Relaxed structures: MgIn2ZrN4

In MgIn2ZrN4, every In atom was replaced by Sc or Y. Each began in the structure of MgIn2ZrN4, and the atoms and the lattice relaxed within its symmetry.

MgIn2ZrN4 (I-42m), relaxed in r2SCAN (our DFT code):
{"group": "I-42m", "cell": {"a": 4.931, "c": 9.797}, "sites": [["In", "4d", 0, 0.5, 0.25], ["Mg", "2a", 0, 0, 0], ["N", "8i", 0.247, 0.247, 0.3814], ["Zr", "2b", 0, 0, 0.5]]}

MgIn2ZrN4 (I-42m), relaxed in mBEEF (VASP):
{"group": "I-42m", "cell": {"a": 4.923, "c": 9.806}, "sites": [["In", "4d", 0, 0.5, 0.25], ["Mg", "2a", 0, 0, 0], ["N", "8i", 0.2468, 0.2468, 0.382], ["Zr", "2b", 0, 0, 0.5]]}

MgIn2ZrN4 (I-42m), relaxed in PBE0 (our DFT code):
{"group": "I-42m", "cell": {"a": 4.92, "c": 9.767}, "sites": [["In", "4d", 0, 0.5, 0.25], ["Mg", "2a", 0, 0, 0], ["N", "8i", 0.246, 0.246, 0.3809], ["Zr", "2b", 0, 0, 0.5]]}

MgIn2ZrN4 (I-42m), relaxed in LDA (CP2K):
{"group": "I-42m", "cell": {"a": 4.903, "c": 9.697}, "sites": [["In", "4d", 0, 0.5, 0.25], ["Mg", "2a", 0, 0, 0], ["N", "8i", 0.2458, 0.2458, 0.3813], ["Zr", "2b", 0, 0, 0.5]]}

MgSc2ZrN4 (I-42m), relaxed in PBEsol (our DFT code):
{"group": "I-42m", "cell": {"a": 4.841, "c": 9.685}, "sites": [["Mg", "2a", 0, 0, 0], ["N", "8i", 0.2442, 0.2442, 0.3743], ["Sc", "4d", 0, 0.5, 0.25], ["Zr", "2b", 0, 0, 0.5]]}

MgSc2ZrN4 (I-42m), relaxed in r2SCAN+D3(BJ)-ATM (our DFT code):
{"group": "I-42m", "cell": {"a": 4.848, "c": 9.72}, "sites": [["Mg", "2a", 0, 0, 0], ["N", "8i", 0.2452, 0.2452, 0.3749], ["Sc", "4d", 0, 0.5, 0.25], ["Zr", "2b", 0, 0, 0.5]]}

MgSc2ZrN4 (I-42m), relaxed in mBEEF (VASP):
{"group": "I-42m", "cell": {"a": 4.863, "c": 9.766}, "sites": [["Mg", "2a", 0, 0, 0], ["N", "8i", 0.2446, 0.2446, 0.3762], ["Sc", "4d", 0, 0.5, 0.25], ["Zr", "2b", 0, 0, 0.5]]}

MgSc2ZrN4 (I-42m), relaxed in PBE0 (our DFT code):
{"group": "I-42m", "cell": {"a": 4.854, "c": 9.722}, "sites": [["Mg", "2a", 0, 0, 0], ["N", "8i", 0.2438, 0.2438, 0.3747], ["Sc", "4d", 0, 0.5, 0.25], ["Zr", "2b", 0, 0, 0.5]]}

MgSc2ZrN4 (I-42m), relaxed in HSE06 (our DFT code):
{"group": "I-42m", "cell": {"a": 4.854, "c": 9.723}, "sites": [["Mg", "2a", 0, 0, 0], ["N", "8i", 0.2438, 0.2438, 0.3747], ["Sc", "4d", 0, 0.5, 0.25], ["Zr", "2b", 0, 0, 0.5]]}

MgSc2ZrN4 (I-42m), relaxed in LDA (CP2K):
{"group": "I-42m", "cell": {"a": 4.815, "c": 9.611}, "sites": [["Mg", "2a", 0, 0, 0], ["N", "8i", 0.2434, 0.2434, 0.3737], ["Sc", "4d", 0, 0.5, 0.25], ["Zr", "2b", 0, 0, 0.5]]}

MgY2ZrN4 (I-42m), relaxed in PBEsol (our DFT code):
{"group": "I-42m", "cell": {"a": 5.076, "c": 9.958}, "sites": [["Mg", "2a", 0, 0, 0], ["N", "8i", 0.2411, 0.2411, 0.3844], ["Y", "4d", 0, 0.5, 0.25], ["Zr", "2b", 0, 0, 0.5]]}

MgY2ZrN4 (I-42m), relaxed in r2SCAN+D3(BJ)-ATM (our DFT code):
{"group": "I-42m", "cell": {"a": 5.084, "c": 10.017}, "sites": [["Mg", "2a", 0, 0, 0], ["N", "8i", 0.242, 0.242, 0.385], ["Y", "4d", 0, 0.5, 0.25], ["Zr", "2b", 0, 0, 0.5]]}

MgY2ZrN4 (I-42m), relaxed in mBEEF (VASP):
{"group": "I-42m", "cell": {"a": 5.083, "c": 10.029}, "sites": [["Mg", "2a", 0, 0, 0], ["N", "8i", 0.2413, 0.2413, 0.3849], ["Y", "4d", 0, 0.5, 0.25], ["Zr", "2b", 0, 0, 0.5]]}

MgY2ZrN4 (I-42m), relaxed in PBE0 (our DFT code):
{"group": "I-42m", "cell": {"a": 5.091, "c": 10.012}, "sites": [["Mg", "2a", 0, 0, 0], ["N", "8i", 0.2404, 0.2404, 0.3845], ["Y", "4d", 0, 0.5, 0.25], ["Zr", "2b", 0, 0, 0.5]]}

MgY2ZrN4 (I-42m), relaxed in HSE06 (our DFT code):
{"group": "I-42m", "cell": {"a": 5.09, "c": 10.011}, "sites": [["Mg", "2a", 0, 0, 0], ["N", "8i", 0.2404, 0.2404, 0.3845], ["Y", "4d", 0, 0.5, 0.25], ["Zr", "2b", 0, 0, 0.5]]}

MgY2ZrN4 (I-42m), relaxed in LDA (CP2K):
{"group": "I-42m", "cell": {"a": 5.045, "c": 9.883}, "sites": [["Mg", "2a", 0, 0, 0], ["N", "8i", 0.2404, 0.2404, 0.3836], ["Y", "4d", 0, 0.5, 0.25], ["Zr", "2b", 0, 0, 0.5]]}

MgY2ZrN4 (I-42m), held on the lattice of MgIn2ZrN4, relaxed in r2SCAN (our DFT code):
{"group": "I-42m", "cell": {"a": 4.931, "c": 9.797}, "sites": [["Mg", "2a", 0, 0, 0], ["N", "8i", 0.2466, 0.2466, 0.3862], ["Y", "4d", 0, 0.5, 0.25], ["Zr", "2b", 0, 0, 0.5]]}

MgY2ZrN4 (I-42m), held on the lattice of MgIn2ZrN4, relaxed in PBEsol (our DFT code):
{"group": "I-42m", "cell": {"a": 4.921, "c": 9.749}, "sites": [["Mg", "2a", 0, 0, 0], ["N", "8i", 0.2459, 0.2459, 0.3857], ["Y", "4d", 0, 0.5, 0.25], ["Zr", "2b", 0, 0, 0.5]]}

MgY2ZrN4 (I-42m), held on the lattice of MgIn2ZrN4, relaxed in r2SCAN+D3(BJ)-ATM (our DFT code):
{"group": "I-42m", "cell": {"a": 4.918, "c": 9.773}, "sites": [["Mg", "2a", 0, 0, 0], ["N", "8i", 0.247, 0.247, 0.3863], ["Y", "4d", 0, 0.5, 0.25], ["Zr", "2b", 0, 0, 0.5]]}

MgY2ZrN4 (I-42m), held on the lattice of MgIn2ZrN4, relaxed in mBEEF (VASP):
{"group": "I-42m", "cell": {"a": 4.923, "c": 9.806}, "sites": [["Mg", "2a", 0, 0, 0], ["N", "8i", 0.246, 0.246, 0.386], ["Y", "4d", 0, 0.5, 0.25], ["Zr", "2b", 0, 0, 0.5]]}

MgY2ZrN4 (I-42m), held on the lattice of MgIn2ZrN4, relaxed in PBE0 (our DFT code):
{"group": "I-42m", "cell": {"a": 4.92, "c": 9.767}, "sites": [["Mg", "2a", 0, 0, 0], ["N", "8i", 0.2457, 0.2457, 0.3859], ["Y", "4d", 0, 0.5, 0.25], ["Zr", "2b", 0, 0, 0.5]]}

MgY2ZrN4 (I-42m), held on the lattice of MgIn2ZrN4, relaxed in HSE06 (our DFT code):
{"group": "I-42m", "cell": {"a": 4.921, "c": 9.769}, "sites": [["Mg", "2a", 0, 0, 0], ["N", "8i", 0.2456, 0.2456, 0.3859], ["Y", "4d", 0, 0.5, 0.25], ["Zr", "2b", 0, 0, 0.5]]}

MgY2ZrN4 (I-42m), held on the lattice of MgIn2ZrN4, relaxed in LDA (CP2K):
{"group": "I-42m", "cell": {"a": 4.903, "c": 9.698}, "sites": [["Mg", "2a", 0, 0, 0], ["N", "8i", 0.245, 0.245, 0.3849], ["Y", "4d", 0, 0.5, 0.25], ["Zr", "2b", 0, 0, 0.5]]}
